Relaxed structures: In2Ga4P5As

The amount of Pb in In2Ga4P5As was varied, by putting it in place of one Ga atom (site 2 of 4) in cells of 48 and 12 atoms. In each cell the atoms and the lattice relaxed.

In2Ga4P5As (P3m1), relaxed in PBEsol (our DFT code):
{"group": "P3m1", "cell": {"a": 3.974, "c": 19.526}, "sites": [["As", "1a", 0, 0, 0.4615], ["Ga", "1a", 0, 0, 0.3362], ["Ga", "1b", "1/3", "2/3", 0.5041], ["Ga", "1b", "1/3", "2/3", 0.9992], ["Ga", "1c", "2/3", "1/3", 0.6622], ["In", "1a", 0, 0, 0.8316], ["In", "1c", "2/3", "1/3", 0.1685], ["P", "1a", 0, 0, 0.9616], ["P", "1b", "1/3", "2/3", 0.1194], ["P", "1b", "1/3", "2/3", 0.6247], ["P", "1c", "2/3", "1/3", 0.2987], ["P", "1c", "2/3", "1/3", 0.7824]]}

In2Ga4P5As (P3m1), relaxed in PBEsol+D3(BJ) (GPAW):
{"group": "P3m1", "cell": {"a": 3.956, "c": 19.428}, "sites": [["As", "1a", 0, 0, 0.4611], ["Ga", "1a", 0, 0, 0.3356], ["Ga", "1b", "1/3", "2/3", 0.5038], ["Ga", "1b", "1/3", "2/3", 0.9991], ["Ga", "1c", "2/3", "1/3", 0.6626], ["In", "1a", 0, 0, 0.8319], ["In", "1c", "2/3", "1/3", 0.1684], ["P", "1a", 0, 0, 0.9613], ["P", "1b", "1/3", "2/3", 0.1199], ["P", "1b", "1/3", "2/3", 0.625], ["P", "1c", "2/3", "1/3", 0.2978], ["P", "1c", "2/3", "1/3", 0.7835]]}

In2Ga4P5As (P3m1), relaxed in r2SCAN+rVV10 (our DFT code):
{"group": "P3m1", "cell": {"a": 3.973, "c": 19.54}, "sites": [["As", "1a", 0, 0, 0.4616], ["Ga", "1a", 0, 0, 0.3366], ["Ga", "1b", "1/3", "2/3", 0.504], ["Ga", "1b", "1/3", "2/3", 0.9993], ["Ga", "1c", "2/3", "1/3", 0.662], ["In", "1a", 0, 0, 0.8314], ["In", "1c", "2/3", "1/3", 0.1687], ["P", "1a", 0, 0, 0.9616], ["P", "1b", "1/3", "2/3", 0.1193], ["P", "1b", "1/3", "2/3", 0.6244], ["P", "1c", "2/3", "1/3", 0.2989], ["P", "1c", "2/3", "1/3", 0.7821]]}

In2Ga4P5As (P3m1), relaxed in revPBE0 (our DFT code):
{"group": "P3m1", "cell": {"a": 4.007, "c": 19.698}, "sites": [["As", "1a", 0, 0, 0.4615], ["Ga", "1a", 0, 0, 0.3362], ["Ga", "1b", "1/3", "2/3", 0.504], ["Ga", "1b", "1/3", "2/3", 0.9993], ["Ga", "1c", "2/3", "1/3", 0.6625], ["In", "1a", 0, 0, 0.8314], ["In", "1c", "2/3", "1/3", 0.1682], ["P", "1a", 0, 0, 0.9614], ["P", "1b", "1/3", "2/3", 0.1196], ["P", "1b", "1/3", "2/3", 0.6247], ["P", "1c", "2/3", "1/3", 0.2983], ["P", "1c", "2/3", "1/3", 0.7828]]}

In2Ga4P5As (P3m1), relaxed in HSE06 (VASP):
{"group": "P3m1", "cell": {"a": 3.987, "c": 19.605}, "sites": [["As", "1a", 0, 0, 0.4615], ["Ga", "1a", 0, 0, 0.3363], ["Ga", "1b", "1/3", "2/3", 0.504], ["Ga", "1b", "1/3", "2/3", 0.9993], ["Ga", "1c", "2/3", "1/3", 0.6624], ["In", "1a", 0, 0, 0.8314], ["In", "1c", "2/3", "1/3", 0.1683], ["P", "1a", 0, 0, 0.9615], ["P", "1b", "1/3", "2/3", 0.1196], ["P", "1b", "1/3", "2/3", 0.6246], ["P", "1c", "2/3", "1/3", 0.2984], ["P", "1c", "2/3", "1/3", 0.7826]]}

In2Ga4P5As (P3m1), relaxed in LDA (CP2K):
{"group": "P3m1", "cell": {"a": 3.947, "c": 19.403}, "sites": [["As", "1a", 0, 0, 0.4615], ["Ga", "1a", 0, 0, 0.3362], ["Ga", "1b", "1/3", "2/3", 0.5041], ["Ga", "1b", "1/3", "2/3", 0.9991], ["Ga", "1c", "2/3", "1/3", 0.6622], ["In", "1a", 0, 0, 0.8316], ["In", "1c", "2/3", "1/3", 0.1686], ["P", "1a", 0, 0, 0.9617], ["P", "1b", "1/3", "2/3", 0.1193], ["P", "1b", "1/3", "2/3", 0.6247], ["P", "1c", "2/3", "1/3", 0.2987], ["P", "1c", "2/3", "1/3", 0.7823]]}

Pb substituting for Ga (site 2 of 4) in In2Ga4P5As (P3m1), 6.25% Pb, spin-polarized, relaxed in r2SCAN (our DFT code):
{"group": "P3m1", "cell": {"a": 8.034, "c": 19.691}, "sites": [["As", "1a", 0, 0, 0.475], ["As", "3d", 0.5002, 0.0003, 0.4621], ["Ga", "1b", "1/3", "2/3", 0.6655], ["Ga", "1c", "2/3", "1/3", 0.505], ["Ga", "1c", "2/3", "1/3", 0.9955], ["Ga", "3d", 0.0004, 0.5002, 0.3367], ["Ga", "3d", 0.1668, 0.3336, 0.9985], ["Ga", "3d", 0.1697, 0.3393, 0.5073], ["Ga", "3d", 0.3336, 0.1668, 0.663], ["In", "1a", 0, 0, 0.8314], ["In", "1b", "1/3", "2/3", 0.1682], ["In", "3d", 0.3376, 0.1688, 0.1644], ["In", "3d", 0.5002, 0.0004, 0.8312], ["P", "1a", 0, 0, 0.9616], ["P", "1b", "1/3", "2/3", 0.2988], ["P", "1b", "1/3", "2/3", 0.7843], ["P", "1c", "2/3", "1/3", 0.114], ["P", "1c", "2/3", "1/3", 0.6252], ["P", "3d", 0.0008, 0.5004, 0.9608], ["P", "3d", 0.1671, 0.3343, 0.1188], ["P", "3d", 0.1681, 0.3361, 0.627], ["P", "3d", 0.3333, 0.1667, 0.7828], ["P", "3d", 0.3635, 0.1818, 0.2937], ["Pb", "1a", 0, 0, 0.3363]]}

Pb substituting for Ga (site 2 of 4) in In2Ga4P5As (P3m1), 6.25% Pb, spin-polarized, relaxed in PBEsol (our DFT code):
{"group": "P3m1", "cell": {"a": 8.009, "c": 19.617}, "sites": [["As", "1a", 0, 0, 0.4746], ["As", "3d", 0.5002, 0.0004, 0.4621], ["Ga", "1b", "1/3", "2/3", 0.6655], ["Ga", "1c", "2/3", "1/3", 0.5052], ["Ga", "1c", "2/3", "1/3", 0.9952], ["Ga", "3d", 0.0012, 0.5006, 0.3366], ["Ga", "3d", 0.1668, 0.3335, 0.9982], ["Ga", "3d", 0.1698, 0.3396, 0.5074], ["Ga", "3d", 0.3336, 0.1668, 0.663], ["In", "1a", 0, 0, 0.8316], ["In", "1b", "1/3", "2/3", 0.1681], ["In", "3d", 0.3375, 0.1688, 0.1644], ["In", "3d", 0.5002, 0.0004, 0.8314], ["P", "1a", 0, 0, 0.9616], ["P", "1b", "1/3", "2/3", 0.2985], ["P", "1b", "1/3", "2/3", 0.7845], ["P", "1c", "2/3", "1/3", 0.114], ["P", "1c", "2/3", "1/3", 0.6255], ["P", "3d", 0.0009, 0.5004, 0.9609], ["P", "3d", 0.1671, 0.3343, 0.1188], ["P", "3d", 0.1679, 0.3359, 0.6272], ["P", "3d", 0.3333, 0.1666, 0.783], ["P", "3d", 0.3637, 0.1818, 0.2936], ["Pb", "1a", 0, 0, 0.3358]]}

Pb substituting for Ga (site 2 of 4) in In2Ga4P5As (P3m1), 6.25% Pb, spin-polarized, relaxed in PBEsol+D3(BJ) (GPAW):
{"group": "P3m1", "cell": {"a": 7.968, "c": 19.504}, "sites": [["As", "1a", 0, 0, 0.4734], ["As", "3d", 0.5003, 0.0005, 0.4617], ["Ga", "1b", "1/3", "2/3", 0.6658], ["Ga", "1c", "2/3", "1/3", 0.5049], ["Ga", "1c", "2/3", "1/3", 0.995], ["Ga", "3d", 0.0022, 0.5011, 0.3362], ["Ga", "3d", 0.1667, 0.3335, 0.9981], ["Ga", "3d", 0.1698, 0.3397, 0.5069], ["Ga", "3d", 0.3335, 0.1667, 0.6633], ["In", "1a", 0, 0, 0.832], ["In", "1b", "1/3", "2/3", 0.1679], ["In", "3d", 0.3372, 0.1686, 0.1643], ["In", "3d", 0.5003, 0.0005, 0.8317], ["P", "1a", 0, 0, 0.9614], ["P", "1b", "1/3", "2/3", 0.2976], ["P", "1b", "1/3", "2/3", 0.7856], ["P", "1c", "2/3", "1/3", 0.1148], ["P", "1c", "2/3", "1/3", 0.6259], ["P", "3d", 0.001, 0.5005, 0.9606], ["P", "3d", 0.1671, 0.3343, 0.1194], ["P", "3d", 0.1678, 0.3356, 0.6275], ["P", "3d", 0.3332, 0.1666, 0.784], ["P", "3d", 0.3617, 0.1809, 0.293], ["Pb", "1a", 0, 0, 0.3351]]}

Pb substituting for Ga (site 2 of 4) in In2Ga4P5As (P3m1), 6.25% Pb, spin-polarized, relaxed in HSE06 (VASP) (doubtful):
{"group": "P3m1", "cell": {"a": 8.033, "c": 19.696}, "sites": [["As", "1a", 0, 0, 0.4729], ["As", "3d", 0.5001, 0.0002, 0.4622], ["Ga", "1b", "1/3", "2/3", 0.6654], ["Ga", "1c", "2/3", "1/3", 0.505], ["Ga", "1c", "2/3", "1/3", 0.9954], ["Ga", "3d", 0.0002, 0.5001, 0.3368], ["Ga", "3d", 0.1668, 0.3336, 0.9987], ["Ga", "3d", 0.1691, 0.3381, 0.5072], ["Ga", "3d", 0.3335, 0.1667, 0.6632], ["In", "1a", 0, 0, 0.8315], ["In", "1b", "1/3", "2/3", 0.1682], ["In", "3d", 0.3382, 0.1691, 0.1645], ["In", "3d", 0.5001, 0.0002, 0.8312], ["P", "1a", 0, 0, 0.9615], ["P", "1b", "1/3", "2/3", 0.2986], ["P", "1b", "1/3", "2/3", 0.7845], ["P", "1c", "2/3", "1/3", 0.1141], ["P", "1c", "2/3", "1/3", 0.6254], ["P", "3d", 0.0009, 0.5004, 0.9607], ["P", "3d", 0.167, 0.3341, 0.1193], ["P", "3d", 0.1679, 0.3358, 0.6271], ["P", "3d", 0.3333, 0.1667, 0.7833], ["P", "3d", 0.3642, 0.1821, 0.2936], ["Pb", "1a", 0, 0, 0.3345]]}

Pb substituting for Ga (site 2 of 4) in In2Ga4P5As (P3m1), 6.25% Pb, spin-polarized, relaxed in LDA (CP2K):
{"group": "P3m1", "cell": {"a": 7.956, "c": 19.46}, "sites": [["As", "1a", 0, 0, 0.4724], ["As", "3d", 0.5003, 0.0006, 0.4624], ["Ga", "1b", "1/3", "2/3", 0.6646], ["Ga", "1c", "2/3", "1/3", 0.5053], ["Ga", "1c", "2/3", "1/3", 0.9954], ["Ga", "3d", 0.002, 0.501, 0.337], ["Ga", "3d", 0.1667, 0.3335, 0.9981], ["Ga", "3d", 0.1696, 0.3391, 0.5069], ["Ga", "3d", 0.3336, 0.1668, 0.6627], ["In", "1a", 0, 0, 0.8315], ["In", "1b", "1/3", "2/3", 0.1681], ["In", "3d", 0.3368, 0.1684, 0.1648], ["In", "3d", 0.5002, 0.0003, 0.8313], ["P", "1a", 0, 0, 0.9617], ["P", "1b", "1/3", "2/3", 0.2987], ["P", "1b", "1/3", "2/3", 0.784], ["P", "1c", "2/3", "1/3", 0.1148], ["P", "1c", "2/3", "1/3", 0.6256], ["P", "3d", 0.0008, 0.5004, 0.961], ["P", "3d", 0.1671, 0.3343, 0.1188], ["P", "3d", 0.1676, 0.3351, 0.6269], ["P", "3d", 0.3332, 0.1666, 0.7829], ["P", "3d", 0.3604, 0.1802, 0.2945], ["Pb", "1a", 0, 0, 0.3356]]}

Pb substituting for Ga (site 2 of 4) in In2Ga4P5As (P3m1), 25% Pb, spin-polarized, relaxed in r2SCAN (our DFT code):
12
Lattice="4.0433 0 0 -2.0217 3.5016 0 0 0 20.6328" pbc="T T T"
P 0 0 2.177
In 0 2.334 3.104
P 0 2.334 5.649
Pb 2.022 1.167 6.945
As 2.022 1.167 9.989
Ga 0 0 10.788
P 0 0 13.157
Ga 0 2.334 13.879
P 0 2.334 16.239
In 2.022 1.167 17.168
P 2.022 1.167 19.728
Ga 0 0 20.448

Pb substituting for Ga (site 2 of 4) in In2Ga4P5As (P3m1), 25% Pb, spin-polarized, relaxed in PBEsol (our DFT code):
12
Lattice="4.0272 0 0 -2.0136 3.4877 0 0 0 20.5122" pbc="T T T"
P 0 0 2.174
In 0 2.325 3.096
P 0 2.325 5.626
Pb 2.014 1.163 6.918
As 2.014 1.163 9.913
Ga 0 0 10.715
P 0 0 13.073
Ga 0 2.325 13.787
P 0 2.325 16.143
In 2.014 1.163 17.069
P 2.014 1.163 19.617
Ga 0 0 20.327

Pb substituting for Ga (site 2 of 4) in In2Ga4P5As (P3m1), 25% Pb, spin-polarized, relaxed in PBEsol+D3(BJ) (GPAW):
12
Lattice="4.0009 0 0 -2.0005 3.4649 0 0 0 20.3401" pbc="T T T"
P 0 0 2.182
In 0 2.31 3.088
P 0 2.31 5.596
Pb 2 1.155 6.868
As 2 1.155 9.784
Ga 0 0 10.597
P 0 0 12.952
Ga 0 2.31 13.663
P 0 2.31 16.019
In 2 1.155 16.931
P 2 1.155 19.452
Ga 0 0 20.162

Pb substituting for Ga (site 2 of 4) in In2Ga4P5As (P3m1), 25% Pb, spin-polarized, relaxed in r2SCAN+rVV10 (our DFT code):
12
Lattice="4.0281 0 0 -2.014 3.4884 0 0 0 20.5584" pbc="T T T"
P 0 0 2.171
In 0 2.326 3.099
P 0 2.326 5.635
Pb 2.014 1.163 6.932
As 2.014 1.163 9.945
Ga 0 0 10.743
P 0 0 13.105
Ga 0 2.326 13.823
P 0 2.326 16.177
In 2.014 1.163 17.107
P 2.014 1.163 19.659
Ga 0 0 20.373

Pb substituting for Ga (site 2 of 4) in In2Ga4P5As (P3m1), 25% Pb, spin-polarized, relaxed in HSE06 (VASP):
12
Lattice="4.0439 0 0 -2.022 3.5022 0 0 0 20.5846" pbc="T T T"
P 0 0 2.193
In 0 2.335 3.11
P 0 2.335 5.658
Pb 2.022 1.167 6.926
As 2.022 1.167 9.934
Ga 0 0 10.743
P 0 0 13.115
Ga 0 2.335 13.839
P 0 2.335 16.205
In 2.022 1.167 17.127
P 2.022 1.167 19.686
Ga 0 0 20.409

Pb substituting for Ga (site 2 of 4) in In2Ga4P5As (P3m1), 25% Pb, spin-polarized, relaxed in LDA (CP2K):
12
Lattice="3.995 0 0 -1.9975 3.4598 0 0 0 20.3145" pbc="T T T"
P 0 0 2.174
In 0 2.307 3.094
P 0 2.307 5.614
Pb 1.998 1.153 6.851
As 1.998 1.153 9.782
Ga 0 0 10.585
P 0 0 12.925
Ga 0 2.307 13.637
P 0 2.307 15.978
In 1.998 1.153 16.905
P 1.998 1.153 19.436
Ga 0 0 20.143
